Relaxed structures: Al3PAsSb

In Al3PAsSb, every Al atom was replaced by B or In. Each began in the structure of Al3PAsSb, and the atoms and the lattice relaxed within its symmetry.

Al3PAsSb (Imm2), relaxed in PBEsol (VASP):
{"group": "Imm2", "cell": {"a": 4.084, "b": 4.086, "c": 17.269}, "sites": [["Al", "2a", 0, 0, 0.0132], ["Al", "2a", 0, 0, 0.3242], ["Al", "2a", 0, 0, 0.6627], ["As", "2b", 0, 0.5, 0.7432], ["P", "2b", 0, 0.5, 0.0881], ["Sb", "2b", 0, 0.5, 0.4186]]}

B3PAsSb (Imm2), relaxed in PBEsol (VASP):
{"group": "Imm2", "cell": {"a": 3.416, "b": 3.42, "c": 14.61}, "sites": [["As", "2a", 0, 0, 0.7436], ["B", "2b", 0, 0.5, 0.0153], ["B", "2b", 0, 0.5, 0.3234], ["B", "2b", 0, 0.5, 0.6615], ["P", "2a", 0, 0, 0.0875], ["Sb", "2a", 0, 0, 0.4188]]}

In3PAsSb (Imm2), relaxed in PBEsol (VASP):
{"group": "Imm2", "cell": {"a": 4.362, "b": 4.363, "c": 18.444}, "sites": [["As", "2b", 0, 0.5, 0.7441], ["In", "2a", 0, 0, 0.0116], ["In", "2a", 0, 0, 0.3255], ["In", "2a", 0, 0, 0.663], ["P", "2b", 0, 0.5, 0.0874], ["Sb", "2b", 0, 0.5, 0.4185]]}
